Computed properties of Li2AgI3 (Cmc21)

This crystal was modelled from AgI (P63mc) by replacing 66.7% of the Ag by Li in an ordered pattern.

Method
VASP relaxed the cell in PBEsol, with PBE PAW potentials (Li_sv, Ag, I), a 520 eV cutoff, Gaussian smearing of 0.02 eV. That geometry also served for the hybrid HSE06@PBE (GPAW). A copy was also relaxed with the machine-learned potential MACE-MPA-0+D3(BJ).

Computing times, on virtual CPUs of a shared Intel Xeon server
Method | k-points | One run
PBEsol (VASP) | 3×4×4 | not given
r2SCAN (Quantum ESPRESSO) | 3×4×4 | 11 min on 4 CPUs
HSE06@PBE (GPAW) | 2×2×2 | not given
MACE-MPA-0+D3(BJ) | n/a | under 1 s on 1 CPU
One run is the wall time to compute the 12-atom cell from scratch, at fixed geometry with those k-points, plus any analysis of its bands, orbitals and charges, which differs between methods.

Spin-orbit coupling is left out of the properties listed below, though the crystal holds I. The formation energy's elemental references include the I2 molecule.

Structure
data_Li2AgI3
_symmetry_space_group_name_H-M 'Cmc21'
_symmetry_Int_Tables_number 36
_cell_length_a 13.491
_cell_length_b 7.799
_cell_length_c 7.367
_cell_angle_alpha 90
_cell_angle_beta 90
_cell_angle_gamma 90
loop_
_atom_site_label
_atom_site_fract_x
_atom_site_fract_y
_atom_site_fract_z
Li1 0.3326 0.3329 0.4981
Ag1 0 0.3289 0.4958
I1 0.3307 0.3373 0.1258
I2 0 0.3307 0.1167

Stability
At 0 K, PBEsol finds no imaginary vibration at the zone centre, though PBEsol in the program Quantum ESPRESSO finds a vibration that is very soft or unstable.

Properties
Property | PBEsol | HSE06@PBE | MACE-MPA-0+D3(BJ)
Band gap (eV) | 3.00 | 4.19 | n/a
Formation energy (eV/atom) | −1.029 | n/a | −1.116
Volume per atom (Å³) | 32.30 | n/a | 32.38
Mean static permittivity | 5.4 | n/a | n/a
Bulk modulus (GPa) | 19 | n/a | 21

In PBEsol the gap is direct in this ordered cell; the valence edge is mainly I p and Ag d.